Relaxed structures: LaSe

In LaSe, a fraction x of the La atoms was replaced by Y. Every composition used one cell of 6 atoms with 3 of these sites, and the atoms and the lattice relaxed.

LaSe (Immm), relaxed in PBEsol (VASP):
{"group": "Immm", "cell": {"a": 4.247, "b": 4.264, "c": 6.021}, "sites": [["La", "2a", 0, 0, 0], ["Se", "2c", 0, 0, 0.5]]}

YSe (Immm), relaxed in PBEsol (VASP):
{"group": "Immm", "cell": {"a": 4.012, "b": 4.038, "c": 5.69}, "sites": [["Se", "2c", 0, 0, 0.5], ["Y", "2a", 0, 0, 0]]}
